Relaxed structures from a DFT study of interstitial Ti in CeO2 (Fm-3m)

They can include metastable forms and reference structures, such as a clean host or a free molecule. Learned potentials proposed many of the starting structures, and made any amorphous part.

A periodic cell (Ce39O78Ti, charge +3, atomic moments summing to 0.9 μB), relaxed in r2SCAN:
118
Lattice="-8.1565 5.4377 8.1565 -8.1565 -8.1565 5.4377 8.1565 5.4377 8.1565" pbc="T T T"
O -1.348 -1.368 1.348
Ce -2.664 -0.048 2.664
O -1.422 1.329 4.043
O -4.077 -4.067 4.077
O -1.339 -1.376 4.055
O -4.045 -1.312 4.059
O 1.322 1.36 4.062
O -4.337 1.592 4.357
Ce -2.698 -2.733 5.435
Ce 0.022 -0.017 5.427
Ce 2.712 2.72 5.429
Ce -5.446 -5.394 5.461
Ce -5.417 -0.203 5.461
Ce -2.535 2.7 5.463
O -6.517 1.591 6.54
O -4.309 3.839 6.564
O -6.815 4.107 6.742
O -6.783 -6.786 6.778
O -6.806 -4.055 6.802
O -4.091 -4.094 6.801
O -4.082 -1.434 6.797
O -1.355 -1.365 6.784
O -6.826 -1.308 6.829
O -1.266 1.364 6.792
O 1.402 1.364 6.789
O -1.41 4.102 6.843
O 1.329 4.077 6.804
O 4.044 4.075 6.792
O -3.976 1.283 6.895
Ce -8.15 -5.442 8.132
Ce 2.718 5.406 8.133
Ce -5.445 -2.736 8.192
Ce -8.208 -0.054 8.201
Ce -2.717 0.01 8.16
Ce 0.022 2.728 8.185
Ce -5.41 2.701 8.336
O -9.488 -4.088 9.524
O -6.789 -4.084 9.519
O -4.073 -4.071 9.517
O -9.527 -1.364 9.526
O -6.821 -1.375 9.525
O -4.098 -1.353 9.528
O -1.369 -1.338 9.496
O -9.529 1.346 9.527
O -6.824 1.331 9.458
O -1.362 1.392 9.523
O 1.358 1.361 9.513
O -6.787 4.08 9.532
O -4.037 4.106 9.468
O -1.329 4.114 9.549
O 1.381 4.079 9.533
O 4.098 4.069 9.505
O -4.08 1.37 9.595
Ce -8.146 -2.71 10.881
Ce -2.747 -2.688 10.871
Ce -10.858 0.032 10.876
Ce -5.436 -0.014 10.898
Ce -0.03 0.04 10.867
Ce -8.16 2.719 10.875
Ce -2.697 2.731 10.897
Ce 2.715 2.706 10.861
Ce -5.442 5.469 10.877
Ce 0.018 5.459 10.896
O -6.795 -1.363 12.215
O -1.35 -1.356 12.208
O -9.512 -1.344 12.244
O -9.513 1.361 12.227
O -6.795 1.362 12.21
O -4.069 1.36 12.246
O -1.358 1.365 12.239
O 1.35 1.382 12.236
O -6.786 4.083 12.227
O -4.074 4.083 12.21
O -4.122 6.799 12.23
O -1.441 6.794 12.231
O 1.313 6.846 12.192
O -12.214 -1.378 12.253
O -4.076 -1.361 12.253
O -1.347 4.083 12.264
O 1.371 4.059 12.252
Ti 2.634 8.263 13.506
Ce -10.827 -2.679 13.644
Ce -8.175 0.003 13.565
Ce -2.692 -0.007 13.573
Ce -5.434 2.739 13.556
Ce -0.023 2.71 13.604
Ce -2.744 5.405 13.595
Ce -0.242 8.16 13.578
O -6.799 -1.366 14.881
O -1.33 -1.391 14.922
O -9.528 1.371 14.935
O -6.83 1.386 14.946
O -4.075 1.357 14.9
O -6.81 4.086 14.939
O -4.098 4.069 14.943
O -4.048 6.792 14.944
O -4.042 -1.39 14.996
O -12.224 -1.349 14.952
O -9.516 -1.346 14.952
O -1.37 1.334 14.961
O -1.386 4.045 14.983
O -1.315 6.759 14.98
O -1.428 9.519 14.95
Ce -5.45 0.001 16.07
Ce -10.91 0.009 16.291
Ce -8.188 2.75 16.276
Ce -2.747 2.691 16.323
Ce -5.44 5.47 16.269
Ce -2.745 8.151 16.326
O -9.51 1.394 17.636
O -6.822 4.079 17.643
O -4.125 1.387 17.658
O -4.078 4.148 17.664
O -4.088 6.817 17.667
O -6.648 1.23 17.813
Ce -5.441 3.005 19.021
O -6.796 4.152 20.381
Ce -8.135 2.71 21.714

A periodic cell (Ce39O78Ti, charge +5, atomic moments summing to 0.9 μB), relaxed in r2SCAN:
118
Lattice="-8.1565 5.4377 8.1565 -8.1565 -8.1565 5.4377 8.1565 5.4377 8.1565" pbc="T T T"
O -1.335 -1.339 1.338
Ce -2.652 -0.057 2.655
O -1.33 -1.368 4.043
O 1.302 1.369 4.047
O -4.074 -4.027 4.075
O -4.04 -1.254 4.063
O -1.448 1.341 4.05
O -4.4 1.685 4.434
Ce -2.704 -2.709 5.431
Ce 0.03 -0.008 5.406
Ce 2.704 2.73 5.414
Ti -5.501 2.944 5.398
Ce -5.452 -5.357 5.458
Ce -5.414 -0.165 5.472
Ce -2.487 2.692 5.485
O -6.461 1.722 6.51
O -4.363 3.842 6.591
O -6.809 -6.762 6.77
O -4.1 -4.076 6.796
O -6.812 -4.021 6.802
O -4.091 -1.411 6.796
O -1.36 -1.344 6.782
O -6.83 -1.249 6.838
O -1.248 1.379 6.785
O 1.405 1.376 6.777
O -1.436 4.11 6.846
O 1.32 4.086 6.804
O 4.043 4.083 6.786
O -3.941 1.294 6.956
Ce -8.155 -5.413 8.134
Ce 2.714 5.404 8.13
Ce -5.447 -2.714 8.197
Ce -8.225 -0.067 8.226
Ce -2.695 -0.002 8.179
Ce 0.033 2.742 8.192
Ce -5.324 2.626 8.425
O -6.772 4.086 9.377
O -9.519 -4.085 9.537
O -6.805 -4.073 9.516
O -4.082 -4.062 9.512
O -9.523 -1.355 9.535
O -6.823 -1.372 9.537
O -4.095 -1.356 9.542
O -1.36 -1.342 9.502
O -6.791 1.323 9.476
O -9.509 1.371 9.518
O -1.345 1.404 9.527
O 1.369 1.387 9.508
O -4.019 4.096 9.476
O -1.321 4.134 9.55
O 1.387 4.098 9.535
O 4.111 4.088 9.499
O -4.049 1.349 9.643
Ce -8.148 -2.698 10.888
Ce -2.754 -2.69 10.874
Ce -5.436 -0.032 10.933
Ce -10.838 0.076 10.88
Ce -0.021 0.072 10.865
Ce -8.149 2.733 10.857
Ce -2.672 2.746 10.922
Ce 2.721 2.736 10.863
Ce -5.45 5.486 10.851
Ce 0.013 5.465 10.884
O 1.24 6.905 12.142
O -6.794 -1.359 12.22
O -12.193 -1.332 12.241
O -1.351 -1.345 12.216
O 1.369 -1.248 12.221
O -9.504 1.386 12.215
O -6.796 1.372 12.236
O -1.352 1.377 12.248
O 1.352 1.416 12.234
O -6.781 4.091 12.155
O -4.077 4.092 12.206
O -4.154 6.805 12.207
O -1.492 6.783 12.217
O -4.074 -1.358 12.275
O -9.503 -1.328 12.252
O -4.066 1.371 12.271
O -1.343 4.089 12.271
O 1.383 4.103 12.264
Ce -0.329 8.108 13.533
Ce -0.028 -2.652 13.563
Ce -8.182 0.023 13.565
Ce -2.7 0.019 13.579
Ce -5.437 2.749 13.551
Ce -0.017 2.737 13.609
Ce -2.771 5.396 13.588
Ce -10.816 -2.646 13.654
O 1.295 9.647 14.619
O -1.342 -1.372 14.916
O -12.239 -1.342 14.935
O -9.521 -1.324 14.95
O -6.791 -1.348 14.868
O -4.092 1.35 14.92
O -9.536 1.399 14.925
O -6.821 4.094 14.896
O -4.108 4.066 14.932
O -4.042 6.803 14.929
O -1.419 9.512 14.942
O -4.06 -1.372 15.035
O -6.83 1.389 15.01
O -1.381 1.352 14.968
O -1.398 4.048 14.997
O -1.308 6.748 14.964
Ce -5.457 -0.014 16.044
Ce -5.437 5.508 16.241
Ce -10.938 0.026 16.275
Ce -2.749 2.705 16.315
Ce -8.214 2.787 16.26
Ce -2.748 8.164 16.318
O -9.527 1.381 17.624
O -6.809 4.124 17.608
O -4.044 4.206 17.633
O -4.21 1.443 17.676
O -4.077 6.852 17.66
O -6.723 1.303 17.928
Ce -5.394 3.133 18.977

A periodic cell (Ce39O78Ti, charge +4), relaxed in r2SCAN:
118
Lattice="-8.1565 5.4377 8.1565 -8.1565 -8.1565 5.4377 8.1565 5.4377 8.1565" pbc="T T T"
O -1.349 -1.364 1.333
Ce -2.735 0.007 2.686
O -1.352 -1.362 3.987
O 1.352 1.34 3.997
O -4.044 -4.039 4.111
O -4.063 -1.338 4.091
O -4.09 1.382 4.059
O -1.386 1.381 4.11
Ce -0.002 -0.016 5.139
Ce -5.454 0.012 5.427
Ce 2.691 2.679 5.447
Ce -2.783 2.787 5.374
Ce -5.411 -5.422 5.45
Ce -2.687 -2.707 5.466
O -1.348 -1.411 6.723
O 1.407 1.342 6.748
O -6.786 -6.795 6.78
O -6.787 -4.072 6.766
O -4.064 -4.069 6.829
O -6.818 -1.355 6.801
O -4.127 -1.341 6.818
O -6.756 1.372 6.798
O -4.009 1.406 6.773
O -1.402 4.013 6.767
O -6.824 4.099 6.797
O -4.111 4.115 6.754
O 1.341 4.117 6.801
O 4.06 4.059 6.818
O -1.089 1.086 7.071
Ce -8.147 -5.414 8.109
Ti 0.073 -0.044 8.056
Ce -5.465 2.756 8.148
Ce -5.451 -2.75 8.158
Ce -8.15 -0.006 8.155
Ce -2.95 0.024 8.174
Ce -0.024 2.958 8.172
Ce -8.152 5.423 8.173
O -1.058 -1.042 9.213
O 1.059 1.074 9.232
O -9.533 -4.073 9.499
O -6.817 -4.101 9.504
O -9.463 -1.361 9.512
O -6.751 -1.378 9.512
O -4.001 -1.394 9.548
O -4.178 1.348 9.501
O -9.553 1.353 9.524
O -6.844 1.351 9.512
O 1.384 4.017 9.545
O -6.794 4.075 9.523
O -4.072 4.082 9.478
O 4.094 4.094 9.538
O -1.349 4.169 9.496
O -4.11 -4.113 9.555
O -1.467 1.472 9.59
Ce -8.152 -2.711 10.835
Ce -8.153 2.672 10.842
Ce -5.407 5.428 10.836
Ce -2.793 -2.793 10.941
Ce -10.843 0.003 10.912
Ce -5.466 -0.016 10.893
Ce -2.712 2.724 10.861
Ce 2.788 2.784 10.948
Ce -0.001 5.473 10.895
Ce -0.012 0.017 11.094
O -9.521 -1.389 12.228
O -6.811 -1.361 12.228
O -1.394 -1.382 12.164
O -12.248 -1.322 12.228
O -9.489 1.345 12.25
O -6.773 1.34 12.223
O -4.076 1.341 12.231
O 1.395 1.396 12.164
O -4.059 4.05 12.21
O -1.332 4.096 12.223
O 1.391 4.095 12.249
O -4.091 6.765 12.235
O -1.362 6.827 12.236
O 1.353 6.78 12.241
O -4.101 -1.39 12.254
O -1.344 1.356 12.309
O -6.766 4.04 12.262
Ce -5.384 2.663 13.538
Ce -10.905 -2.69 13.579
Ce -5.431 -2.711 13.597
Ce -8.161 -0.041 13.57
Ce -2.734 -0.004 13.605
Ce 0.009 2.759 13.608
Ce -2.684 5.436 13.556
Ce 0.002 8.134 13.632
O -12.235 -1.354 14.947
O -4.079 -1.363 14.949
O -1.357 -1.358 14.938
O -4.061 1.343 14.928
O -6.767 1.38 14.926
O -4.109 4.047 14.916
O -1.377 4.08 14.941
O -6.797 -1.374 14.95
O -9.528 -1.349 14.952
O -9.506 1.293 14.97
O -1.344 1.364 14.965
O -3.993 6.78 14.96
O -1.314 6.792 14.956
O -1.387 9.501 14.963
O -6.992 4.273 15.154
Ce -10.907 -0.023 16.322
Ce -5.417 -0.028 16.304
Ce -8.147 2.446 16.312
Ce -2.677 2.697 16.297
Ce -5.15 5.426 16.311
Ce -2.686 8.172 16.323
O -4.084 1.368 17.649
O -6.805 1.28 17.666
O -9.549 1.427 17.702
O -6.723 4.016 17.676
O -3.978 4.09 17.661
O -4.141 6.822 17.71
Ce -5.458 2.747 19.013
O -6.813 4.106 20.43

A periodic cell (Ce20O40Ti, charge +4), relaxed in r2SCAN:
61
Lattice="-2.7188 5.4377 8.1565 8.1565 5.4377 2.7188 -8.1565 5.4377 -2.7188" pbc="T T T"
O -6.785 6.786 -1.406
O -4.05 4.069 -1.343
Ce -2.705 2.684 0.009
Ce -5.384 5.45 -0.042
Ce -2.714 8.15 -0.032
O -6.759 6.632 1.334
O -4.037 6.767 1.311
O -1.353 6.758 1.341
O -1.333 9.519 1.284
O -1.363 4.033 1.362
O -4.087 4.09 1.359
O 1.349 4.078 1.39
O 4.077 4.079 1.427
O 1.39 6.769 1.351
O 4.092 6.762 1.394
O -4.048 9.487 1.385
O 1.399 9.531 1.391
Ce -0.008 8.159 2.397
Ce -0.002 2.625 2.687
Ce -2.67 5.411 2.698
Ce -5.367 8.07 2.695
Ce -2.674 10.798 2.739
Ce 2.737 5.406 2.761
O -4.011 6.747 4.031
O 1.396 3.92 4.085
O -1.345 3.994 4.068
O 1.297 6.726 4.138
O 6.829 6.75 4.066
O -1.163 6.843 4.148
O 4.125 6.761 4.112
O -1.341 9.38 4.119
O -9.511 9.453 4.121
O -6.762 9.485 4.112
O -4.095 9.496 4.079
O -4.082 12.186 4.12
O -1.364 12.177 4.087
O 1.137 9.169 4.353
Ti 0.098 7.8 5.232
Ce 0.017 5.007 5.437
Ce -2.873 8.164 5.431
Ce 3.003 8.163 5.482
Ce -5.414 10.842 5.465
Ce -0.006 10.956 5.489
Ce -2.725 13.519 5.497
O -1.261 6.893 6.641
O 1.214 6.963 6.578
O -6.785 12.215 6.738
O -4.072 6.772 6.796
O -4.088 9.501 6.798
O -1.3 9.478 6.762
O 4.171 9.489 6.801
O -4.075 12.192 6.809
O -1.341 12.209 6.834
O 1.395 12.241 6.811
O 1.381 9.52 6.867
Ce -2.7 5.464 8.103
Ce -2.706 10.816 8.143
Ce 2.726 10.827 8.152
Ce 0.065 13.538 8.213
Ce -0.005 8.219 8.285
O 4.091 9.494 9.493

A periodic cell (Ce20O40Ti, charge +4), relaxed in r2SCAN:
61
Lattice="-2.7188 5.4377 8.1565 8.1565 5.4377 2.7188 -8.1565 5.4377 -2.7188" pbc="T T T"
O -4.119 6.792 -1.352
O -4.055 4.092 -1.313
O -6.79 6.893 -1.324
Ce 0.006 0.375 0.015
Ce -5.432 5.459 0.034
Ce -2.817 8.112 -0.039
Ce -2.74 2.763 0.067
Ti 0.221 8.429 0.24
O -1.209 6.959 1.204
O 1.264 7.064 1.25
O -1.14 9.444 1.26
O 1.305 9.514 1.339
O -4.08 4.093 1.396
O -1.362 4.131 1.419
O 1.397 4.177 1.39
O -6.761 6.808 1.384
O -4.041 6.775 1.37
O 4.115 6.767 1.392
O -4.017 9.525 1.351
Ce -2.713 5.438 2.744
Ce -5.374 8.158 2.705
Ce -2.711 10.882 2.721
Ce 0.046 2.779 2.792
Ce 2.759 5.435 2.752
Ce -0.003 8.139 3.066
O -4.045 12.223 4.032
O 1.41 4.092 4.108
O -4.048 6.789 4.083
O -1.363 6.774 4.119
O 1.371 6.767 4.123
O 4.081 6.797 4.083
O 6.787 6.862 4.121
O -6.755 9.52 4.077
O -4.053 9.526 4.073
O -1.373 9.536 4.101
O 1.363 9.537 4.139
O -1.319 12.221 4.099
O -1.311 4.088 4.163
O -9.583 9.423 4.321
Ce -2.71 13.542 5.337
Ce -2.755 8.193 5.432
Ce -5.407 10.906 5.447
Ce 0.035 5.418 5.497
Ce 2.749 8.16 5.47
Ce 0.016 10.91 5.474
O -4.108 12.177 6.742
O -4.093 6.811 6.793
O -1.332 6.845 6.795
O 1.379 6.805 6.813
O -4.077 9.476 6.818
O 1.395 9.533 6.821
O 4.112 9.519 6.825
O -1.337 9.554 6.792
O 1.43 12.206 6.809
O -1.461 12.351 6.905
O -3.914 14.781 6.933
Ce -2.735 10.776 8.133
Ce 0.049 8.21 8.154
Ce 2.774 10.833 8.162
Ce 0.341 13.565 8.165
O 1.409 9.527 9.508

A periodic cell (Ce39O78Ti, charge +2, atomic moments summing to 1.8 μB), relaxed in r2SCAN:
118
Lattice="-8.1565 5.4377 8.1565 -8.1565 -8.1565 5.4377 8.1565 5.4377 8.1565" pbc="T T T"
O -1.361 -1.357 1.355
Ce -2.704 -0.006 2.705
O -4.083 -4.081 4.083
O -4.065 -1.376 4.062
O -1.351 -1.368 4.066
O -4.064 1.37 4.069
O -1.362 1.354 4.077
O 1.359 1.355 4.08
Ce -5.439 -0.003 5.269
Ce -5.44 -5.458 5.427
Ce -2.722 -2.715 5.442
Ce 0.017 -0.004 5.418
Ce -2.718 2.72 5.439
Ce 2.717 2.702 5.462
O -6.803 -6.797 6.798
O -6.816 -4.087 6.786
O -4.067 -4.093 6.789
O -1.342 -1.372 6.783
O -1.35 1.377 6.783
O 1.359 1.361 6.799
O -6.815 4.095 6.783
O -4.063 4.087 6.779
O -1.351 4.091 6.787
O 1.361 4.082 6.799
O 4.076 4.081 6.8
O -6.715 -1.276 6.885
O -4.146 -1.292 6.865
O -6.731 1.292 6.863
O -4.165 1.273 6.884
Ce -8.175 -5.452 8.163
Ce -5.441 -2.885 8.16
Ce -8.325 -0.002 8.157
Ti -5.432 0.006 8.154
Ce -2.549 -0.001 8.158
Ce 0.016 2.739 8.153
Ce -5.44 2.889 8.156
Ce 2.717 5.426 8.177
O -4.166 -1.274 9.433
O -6.715 1.273 9.43
O -4.147 1.292 9.448
O -9.528 -4.091 9.525
O -6.814 -4.097 9.532
O -4.063 -4.088 9.534
O -9.538 -1.375 9.528
O -1.35 -1.379 9.531
O -6.737 -1.298 9.455
O -9.527 1.373 9.535
O -1.343 1.371 9.534
O 1.363 1.357 9.517
O -6.815 4.087 9.529
O -4.067 4.094 9.526
O -1.363 4.079 9.508
O 1.358 4.076 9.516
O 4.075 4.076 9.512
Ce -8.158 -2.716 10.871
Ce -2.718 -2.722 10.875
Ce -10.895 0.004 10.896
Ce 0.017 0.003 10.897
Ce -8.162 2.717 10.877
Ce -2.722 2.714 10.873
Ce 2.717 2.694 10.859
Ce -0.02 5.431 10.861
Ce -5.439 5.458 10.888
Ce -5.442 0 11.043
O -12.237 -1.358 12.234
O -9.516 -1.351 12.236
O -4.064 -1.372 12.243
O -1.362 -1.354 12.238
O -9.531 1.371 12.25
O -6.817 1.376 12.244
O -1.352 1.367 12.247
O 1.358 1.357 12.239
O -6.799 4.08 12.233
O -4.083 4.079 12.23
O -1.373 4.066 12.222
O 1.34 4.06 12.225
O -4.081 6.795 12.237
O -1.36 6.787 12.234
O 1.343 6.806 12.22
O -6.813 -1.369 12.253
O -4.067 1.374 12.252
Ce -10.86 -2.704 13.588
Ce -0.019 -2.705 13.589
Ce -8.176 0.006 13.609
Ce -2.704 0.005 13.609
Ce -5.44 2.742 13.611
Ce -0.005 2.719 13.593
Ce -2.738 5.432 13.574
Ce -0.001 8.153 13.599
O -1.37 4.063 14.935
O -1.379 6.811 14.943
O -1.371 9.527 14.945
O -12.233 -1.359 14.954
O -9.518 -1.36 14.954
O -6.803 -1.36 14.954
O -4.077 -1.36 14.954
O -1.361 -1.36 14.954
O -9.52 1.358 14.963
O -6.799 1.36 14.956
O -4.081 1.36 14.956
O -1.362 1.357 14.96
O -6.793 4.079 14.953
O -4.081 4.079 14.952
O -4.084 6.798 14.955
Ce -10.86 -0.015 16.32
Ce -5.44 0.01 16.293
Ce -8.14 2.697 16.318
Ce -2.739 2.698 16.317
Ce -5.439 5.437 16.313
Ce -2.738 8.176 16.31
O -9.506 1.345 17.685
O -6.795 1.354 17.671
O -4.08 1.356 17.671
O -6.798 4.076 17.672
O -4.086 4.077 17.671
O -4.081 6.795 17.675
Ce -5.439 2.735 19.008
O -6.797 4.081 20.39

A periodic cell (Ce20O40Ti, charge +3, atomic moments summing to 0.9 μB), relaxed in r2SCAN:
61
Lattice="-2.7188 5.4377 8.1565 8.1565 5.4377 2.7188 -8.1565 5.4377 -2.7188" pbc="T T T"
Ce -8.148 5.439 -2.71
O -6.777 6.8 -1.361
Ce -2.704 8.159 -0.282
Ce -2.728 2.766 -0.051
Ce -5.412 5.472 -0.016
O -4.086 4.131 1.335
O 1.378 4.085 1.316
O -1.334 4.153 1.32
O -6.792 6.786 1.335
O 1.371 6.773 1.351
O -3.947 9.468 1.417
O -1.438 9.493 1.409
O 1.384 9.526 1.368
O -3.988 6.953 1.458
O -1.471 6.999 1.522
Ti -2.684 8.363 2.497
Ce 0.049 2.753 2.673
Ce -2.712 5.319 2.747
Ce 2.764 5.426 2.692
Ce -5.628 8.141 2.713
Ce 0.234 8.132 2.741
Ce -2.711 11.185 2.704
O -1.491 9.348 3.873
O -4.009 9.409 3.915
O 1.387 4.094 4.033
O -4.038 6.82 4.041
O 4.085 6.855 4.042
O -1.33 4.049 4.075
O -1.378 6.784 4.083
O 1.415 6.788 4.076
O 6.826 6.875 4.056
O -9.508 9.521 4.088
O -6.806 9.525 4.065
O 1.359 9.534 4.093
O -1.324 12.236 4.095
O -4.087 12.26 4.09
Ce -0.015 5.46 5.425
Ce -5.434 10.849 5.386
Ce -0.008 10.864 5.433
Ce -2.731 8.111 5.53
Ce 2.711 8.189 5.459
Ce -2.67 13.614 5.457
O -4.087 9.521 6.745
O -1.361 9.527 6.742
O -6.794 12.212 6.742
O -4.09 6.789 6.806
O -1.364 6.784 6.821
O 1.356 6.804 6.769
O -6.788 9.532 6.771
O 1.355 9.531 6.773
O 4.084 9.508 6.797
O -4.039 12.201 6.779
O -1.35 12.23 6.801
O 1.326 12.222 6.777
Ce -0.008 8.155 8.118
Ce -2.697 10.872 8.126
Ce 2.735 10.909 8.121
Ce 0.002 13.603 8.149
O 1.357 9.547 9.463
O 4.122 9.544 9.475
O 1.362 12.251 9.492

A periodic cell (Ce20O40Ti, charge +5, atomic moments summing to 0.9 μB), relaxed in r2SCAN:
61
Lattice="-2.7188 5.4377 8.1565 8.1565 5.4377 2.7188 -8.1565 5.4377 -2.7188" pbc="T T T"
Ce -2.818 2.658 -0.068
Ce -5.391 5.389 0.001
Ce -0.015 5.795 0.001
Ce -0.107 10.665 -0.026
Ti 0.224 2.973 0.149
Ce -2.767 8.162 0.064
O 1.352 1.535 1.083
O -1.169 1.494 1.168
O -1.158 3.998 1.236
O 1.308 3.978 1.308
O -4.019 4.064 1.321
O -6.815 6.76 1.29
O -4.095 6.759 1.336
O 4.107 4.114 1.393
O -1.381 6.834 1.421
O 1.355 6.844 1.379
O -4.113 9.51 1.376
O -1.406 9.522 1.415
O 1.362 9.565 1.376
Ce -2.723 5.424 2.704
Ce 2.726 5.45 2.726
Ce -5.44 8.134 2.694
Ce -2.74 10.864 2.727
Ce 0.037 8.182 2.795
Ce -0.067 2.712 3.006
O -4.055 6.792 3.988
O -9.52 9.56 4.046
O -1.378 4.081 4.074
O 1.331 4.081 4.094
O 1.4 6.78 4.083
O 4.128 6.76 4.058
O -6.779 9.521 4.064
O -4.072 9.508 4.078
O -1.34 9.522 4.134
O 1.397 9.511 4.086
O -4.08 12.214 4.063
O -1.387 12.211 4.079
O -1.327 6.775 4.186
Ce -2.767 8.134 5.269
Ce 0.044 5.419 5.447
Ce 2.782 8.15 5.393
Ce -5.403 10.829 5.42
Ce -2.773 13.606 5.412
Ce 0.018 10.863 5.451
O -4.101 6.722 6.69
O 1.358 12.242 6.75
O 1.393 6.775 6.781
O -6.759 9.517 6.758
O 1.415 9.542 6.755
O 4.106 9.518 6.764
O -6.762 12.208 6.805
O -4.108 12.218 6.788
O -1.356 12.269 6.774
O -3.918 9.333 6.902
O -1.429 9.411 6.991
O -1.532 6.937 7.128
Ce 0.406 8.192 8.147
Ce 2.752 10.916 8.125
Ce 0.025 13.625 8.12
O 4.042 9.43 9.512
O 1.313 12.234 9.483

A periodic cell (Ce20O40Ti, charge +5, net moment 1 μB), relaxed in HSE06:
61
Lattice="-2.7188 5.4377 8.1565 8.1565 5.4377 2.7188 -8.1565 5.4377 -2.7188" pbc="T T T"
O -6.772 6.711 -1.277
Ce -5.359 5.349 -0.094
Ce -2.708 2.66 0.027
Ce -2.732 8.149 0.005
Ce -0.072 5.358 0.078
O 1.379 9.435 1.188
O -4.047 4.044 1.303
O 1.324 6.683 1.307
O -1.431 6.802 1.345
O -1.335 9.543 1.341
O 1.344 3.977 1.354
O 4.049 4.037 1.382
O -4.167 6.729 1.363
O -4.053 9.448 1.394
O -1.355 4.075 1.469
O 4.076 6.729 1.521
O -7.13 7.168 1.761
Ce 0.015 2.634 2.486
Ce -0.041 8.22 2.621
Ce -2.745 5.469 2.694
Ti -8.183 8.407 2.724
Ce -2.698 10.899 2.736
Ce 2.697 5.349 2.806
Ce -5.187 8.111 2.782
O -9.571 9.694 3.69
O -7.062 9.215 3.914
O -1.484 12.258 3.931
O -1.331 6.824 4.024
O 6.847 6.781 3.969
O 1.398 6.986 4.014
O 1.383 9.692 3.967
O 1.291 4.215 4.12
O -3.966 6.818 4.054
O -1.35 9.485 4.099
O -4.18 12.227 4.098
O 4.109 6.753 4.151
O -4.137 9.53 4.155
O -1.249 3.974 4.345
Ce 0.049 5.877 5.371
Ce 2.775 8.19 5.37
Ce 0.018 10.697 5.447
Ce -3.005 13.513 5.366
Ce -2.74 8.2 5.49
Ce -5.42 10.865 5.491
O -1.003 12.627 6.476
O 1.34 9.39 6.735
O 4.102 9.524 6.741
O -4.063 6.74 6.765
O 1.377 6.718 6.818
O -1.35 6.963 6.826
O -6.767 9.467 6.755
O -1.387 9.695 6.832
O -4.017 12.143 6.791
O -6.742 12.193 6.797
O -4.084 9.459 6.887
O 1.494 12.082 7.001
Ce 0.049 8.169 8.195
Ce 2.719 10.845 8.174
Ce 0.092 13.394 8.436
O 4.045 9.438 9.522
Ce 5.394 10.873 10.819

A periodic cell (Ce20O40Ti, charge +4), relaxed in HSE06:
61
Lattice="-2.7188 5.4377 8.1565 8.1565 5.4377 2.7188 -8.1565 5.4377 -2.7188" pbc="T T T"
O -6.745 6.72 -1.296
Ce -5.369 5.381 -0.069
Ce -2.722 2.673 -0.002
Ce -2.721 8.182 -0.005
Ce -0.077 5.379 0.064
O -4.066 4.055 1.293
O 1.301 6.721 1.29
O -1.313 9.53 1.33
O 1.32 4.004 1.352
O -1.38 4.093 1.418
O 4.025 4.093 1.382
O -4.17 6.753 1.353
O -1.443 6.811 1.352
O 1.393 9.441 1.362
O -4.015 9.471 1.377
O 4.043 6.805 1.483
O -7.133 7.191 1.711
Ce -0.024 2.64 2.46
Ce -2.757 5.478 2.668
Ce -0.051 8.196 2.659
Ti -8.156 8.376 2.721
Ce -2.687 10.905 2.712
Ce 2.684 5.394 2.803
Ce -5.186 8.171 2.757
O 6.827 6.806 3.947
O -7.027 9.256 3.899
O -1.459 12.11 3.916
O -1.368 6.72 4.045
O -3.993 6.866 4.036
O -9.557 9.694 4.014
O 1.387 9.712 4.037
O 1.397 4.258 4.141
O 4.077 6.772 4.138
O 1.347 6.996 4.053
O -1.35 9.401 4.105
O -4.13 9.581 4.134
O -4.171 12.304 4.114
O -1.13 3.805 4.258
Ce -0.002 5.812 5.436
Ce 2.756 8.198 5.386
Ce -0.004 10.696 5.432
Ce -2.977 13.607 5.394
Ce -2.762 8.196 5.485
Ce -5.408 10.915 5.479
O -1.033 12.627 6.437
O -4.086 6.771 6.731
O -6.784 9.532 6.735
O 4.125 9.582 6.735
O 1.362 6.728 6.824
O -1.354 6.996 6.815
O 1.344 9.409 6.765
O -1.394 9.712 6.833
O -6.72 12.248 6.796
O -3.992 12.188 6.798
O -4.099 9.49 6.857
O 1.452 12.122 6.951
Ce -2.69 5.395 8.067
Ce 0.044 8.197 8.21
Ce 2.679 10.906 8.154
Ce 0.018 13.517 8.412
O 4.01 9.471 9.49

A periodic cell (Ce20O40Ti, charge +3, net moment 1 μB), relaxed in HSE06:
61
Lattice="-2.7188 5.4377 8.1565 8.1565 5.4377 2.7188 -8.1565 5.4377 -2.7188" pbc="T T T"
O -6.744 6.741 -1.31
Ce -2.717 2.679 -0.004
Ce -5.384 5.392 -0.037
Ce -0.039 5.404 0.023
Ce -2.73 8.17 0.016
O 1.352 4.037 1.326
O -4.058 4.051 1.316
O 1.307 6.743 1.305
O -1.325 9.524 1.346
O -1.359 4.098 1.371
O 4.038 4.074 1.389
O -4.134 6.752 1.355
O -1.411 6.803 1.361
O -4.037 9.49 1.388
O 1.377 9.471 1.357
O 4.047 6.795 1.462
O -7.033 7.023 1.645
Ce -0.001 2.694 2.507
Ti -8.235 8.261 2.637
Ce -2.721 5.448 2.7
Ce -0.03 8.178 2.664
Ce -2.678 10.918 2.733
Ce 2.698 5.385 2.773
Ce -5.266 8.146 2.754
O -7.011 9.257 3.877
O 6.824 6.79 3.996
O -9.543 9.558 4.014
O 1.393 9.6 4.047
O -1.394 12.265 4.014
O 1.334 4.125 4.082
O -3.998 6.829 4.054
O -1.349 6.783 4.06
O 4.1 6.77 4.132
O 1.37 6.897 4.056
O -1.36 9.475 4.081
O -4.117 9.555 4.13
O -4.13 12.258 4.097
O -1.215 3.954 4.202
Ce -0.001 5.732 5.428
Ce 2.764 8.16 5.397
Ce -2.928 13.609 5.411
Ce -2.755 8.173 5.467
Ce 0.021 10.661 5.455
Ce -5.412 10.888 5.475
O -1.096 12.452 6.548
O 4.096 9.552 6.747
O 1.369 6.713 6.816
O -4.084 6.78 6.757
O -1.357 6.893 6.814
O 1.355 9.399 6.784
O -6.787 9.529 6.752
O -4.086 9.498 6.83
O -1.381 9.598 6.816
O -6.744 12.233 6.803
O -4.028 12.195 6.804
O 1.451 12.124 6.923
Ce -2.697 16.262 8.096
Ce 0.04 8.157 8.202
Ce 2.689 10.898 8.162
Ce 0.011 13.543 8.319
O 4.022 9.491 9.514
